Relaxed structures: Zn2SeTe

Superlattices of Zn2SeTe and Zn2STe were built with (0001) interfaces. Each has n planes of Se and then n of S, and n was varied. Each stands free: its atoms and lattice relaxed, so the two kinds of layer share one in-plane lattice. The two pure crystals are given unstrained, in the same structure.

Zn4SeSTe2 (P3m1), 2 + 2 superlattice, relaxed in PBE (GPAW):
{"group": "P3m1", "cell": {"a": 4.154, "c": 27.279}, "sites": [["S", "1b", "1/3", "2/3", 0.158], ["S", "1b", "1/3", "2/3", 0.4036], ["Se", "1b", "1/3", "2/3", 0.6539], ["Se", "1b", "1/3", "2/3", 0.9083], ["Te", "1a", 0, 0, 0.0363], ["Te", "1a", 0, 0, 0.2819], ["Te", "1a", 0, 0, 0.5276], ["Te", "1a", 0, 0, 0.782], ["Zn", "1a", 0, 0, 0.1341], ["Zn", "1a", 0, 0, 0.3797], ["Zn", "1a", 0, 0, 0.6252], ["Zn", "1a", 0, 0, 0.8796], ["Zn", "1b", "1/3", "2/3", 0.2443], ["Zn", "1b", "1/3", "2/3", 0.4899], ["Zn", "1b", "1/3", "2/3", 0.7447], ["Zn", "1b", "1/3", "2/3", 0.9991]]}
